Relaxed structures: Ga2PAs

In Ga2PAs, one P atom in 8 (site 1 of 2) was replaced by Si or Se. All runs used one cell of 32 atoms, in which the atoms and the lattice relaxed.

Si substituting for P (site 1 of 2) in Ga2PAs (P3m1), 1 in 8, relaxed in r2SCAN (VASP):
{"group": "P3m1", "cell": {"a": 7.835, "c": 12.978}, "sites": [["As", "1a", 0, 0, 0.9394], ["As", "1b", "1/3", "2/3", 0.6824], ["As", "3d", 0.0015, 0.5008, 0.94], ["As", "3d", 0.3356, 0.1678, 0.6836], ["Ga", "1a", 0, 0, 0.2512], ["Ga", "1a", 0, 0, 0.7501], ["Ga", "1b", "1/3", "2/3", 0.0106], ["Ga", "1b", "1/3", "2/3", 0.4913], ["Ga", "3d", 0.0008, 0.5004, 0.7515], ["Ga", "3d", 0.3318, 0.1659, 0.493], ["Ga", "3d", 0.3344, 0.1672, 0.0078], ["Ga", "3d", 0.501, 0.002, 0.2513], ["P", "1b", "1/3", "2/3", 0.1925], ["P", "3d", 0.3335, 0.1668, 0.189], ["P", "3d", 0.5011, 0.0023, 0.4347], ["Si", "1a", 0, 0, 0.4337]]}

Si substituting for P (site 1 of 2) in Ga2PAs (P3m1), 1 in 8, relaxed in PBEsol (VASP):
{"group": "P3m1", "cell": {"a": 7.82, "c": 12.948}, "sites": [["As", "1a", 0, 0, 0.9395], ["As", "1b", "1/3", "2/3", 0.6815], ["As", "3d", 0.0017, 0.5008, 0.94], ["As", "3d", 0.3357, 0.1679, 0.6833], ["Ga", "1a", 0, 0, 0.251], ["Ga", "1a", 0, 0, 0.7499], ["Ga", "1b", "1/3", "2/3", 0.0112], ["Ga", "1b", "1/3", "2/3", 0.4902], ["Ga", "3d", 0.0011, 0.5006, 0.7514], ["Ga", "3d", 0.3316, 0.1658, 0.4927], ["Ga", "3d", 0.3345, 0.1673, 0.0083], ["Ga", "3d", 0.501, 0.002, 0.2514], ["P", "1b", "1/3", "2/3", 0.1931], ["P", "3d", 0.3334, 0.1667, 0.1894], ["P", "3d", 0.5013, 0.0027, 0.4348], ["Si", "1a", 0, 0, 0.4337]]}

Se substituting for P (site 1 of 2) in Ga2PAs (P3m1), 1 in 8, relaxed in r2SCAN (VASP):
{"group": "P3m1", "cell": {"a": 7.901, "c": 12.903}, "sites": [["As", "1a", 0, 0, 0.94], ["As", "1b", "1/3", "2/3", 0.6843], ["As", "3d", 0.0006, 0.5003, 0.9419], ["As", "3d", 0.3354, 0.1677, 0.6852], ["Ga", "1a", 0, 0, 0.2386], ["Ga", "1a", 0, 0, 0.7485], ["Ga", "1b", "1/3", "2/3", 0.0087], ["Ga", "1b", "1/3", "2/3", 0.4932], ["Ga", "3d", 0, 0.5, 0.2488], ["Ga", "3d", 0.0014, 0.5007, 0.7517], ["Ga", "3d", 0.3334, 0.1667, 0.0069], ["Ga", "3d", 0.3557, 0.1778, 0.4961], ["P", "1b", "1/3", "2/3", 0.1927], ["P", "3d", 0.0014, 0.5007, 0.433], ["P", "3d", 0.3352, 0.1676, 0.191], ["Se", "1a", 0, 0, 0.4344]]}

Se substituting for P (site 1 of 2) in Ga2PAs (P3m1), 1 in 8, relaxed in PBEsol (VASP):
{"group": "P3m1", "cell": {"a": 7.892, "c": 12.858}, "sites": [["As", "1a", 0, 0, 0.9405], ["As", "1b", "1/3", "2/3", 0.6844], ["As", "3d", 0.0008, 0.5004, 0.942], ["As", "3d", 0.3353, 0.1676, 0.6853], ["Ga", "1a", 0, 0, 0.2381], ["Ga", "1a", 0, 0, 0.7488], ["Ga", "1b", "1/3", "2/3", 0.0092], ["Ga", "1b", "1/3", "2/3", 0.4931], ["Ga", "3d", 0.0015, 0.5007, 0.7514], ["Ga", "3d", 0.3335, 0.1668, 0.0068], ["Ga", "3d", 0.3558, 0.1779, 0.4957], ["Ga", "3d", 0.5001, 0.0001, 0.2486], ["P", "1b", "1/3", "2/3", 0.1932], ["P", "3d", 0.0019, 0.501, 0.4329], ["P", "3d", 0.3355, 0.1678, 0.1913], ["Se", "1a", 0, 0, 0.4346]]}
